Relaxed structures: GeSe

In a sheet of GeSe, a fraction x of the Ge atoms was replaced by Sn. Every composition used one cell of 8 atoms with 4 of these sites, and the atoms and the in-plane lattice relaxed.

A sheet of SnGe3Se4, relaxed in PBEsol (VASP):
8
Lattice="-4.0155 4.1828 0 -4.0155 -4.1828 0 0 0 15.6939" pbc="T T F"
Sn -1.004 -0.287 6.476
Se -3.064 -2.215 6.574
Se -2.96 1.968 6.574
Ge -5.019 -0.43 6.685
Ge -3.019 -2.511 9.067
Ge -3.004 1.671 9.067
Se -5.019 -0.103 9.156
Se -1.004 -0.07 9.178

A sheet of SnGeSe2, relaxed in PBEsol (VASP):
8
Lattice="-4.1205 4.2256 0 -4.1052 -4.2112 0 0 0 15.7372" pbc="T T F"
Se -3.171 -2.213 6.542
Sn -1.01 -0.299 6.495
Se -3.026 1.991 6.597
Ge -5.13 -0.455 6.661
Se -5.079 -0.115 9.14
Ge -3.078 1.651 9.077
Sn -3.063 -2.404 9.242
Se -1.118 -0.107 9.195

A sheet of Sn3GeSe4, relaxed in PBEsol (VASP):
8
Lattice="-4.1825 4.241 0 -4.1825 -4.241 0 0 0 15.7804" pbc="T T F"
Sn -5.235 -0.314 6.546
Sn -1.039 -0.314 6.546
Se -3.137 -2.308 6.557
Se -3.137 1.951 6.629
Ge -3.137 1.631 9.122
Se -5.128 -0.12 9.229
Se -1.146 -0.12 9.229
Sn -3.137 -2.411 9.263
